Relaxed structures: CuMnO2

In CuMnO2 at 4.5 GPa, every Cu atom was replaced by Li or Na. Each began in the structure of CuMnO2, and the atoms and the lattice relaxed at 4.5 GPa within its symmetry.

CuMnO2 (P-1), at 4.5 GPa, spin-polarized, relaxed in PBE (VASP):
{"group": "P-1", "cell": {"a": 2.86, "b": 3.086, "c": 5.906, "alpha": 101.49, "beta": 90.45, "gamma": 116.93}, "sites": [["Cu", "1f", 0.5, 0, 0.5], ["Mn", "1a", 0, 0, 0], ["O", "2i", 0.405, 0.809, 0.1808]]}

NaMnO2 (P-1), at 4.5 GPa, spin-polarized, relaxed in PBE (VASP):
{"group": "P-1", "cell": {"a": 2.844, "b": 3.171, "c": 5.496, "alpha": 78.16, "beta": 75.18, "gamma": 63.5}, "sites": [["Mn", "1a", 0, 0, 0], ["Na", "1h", 0.5, 0.5, 0.5], ["O", "2i", 0.2949, 0.1991, 0.2083]]}
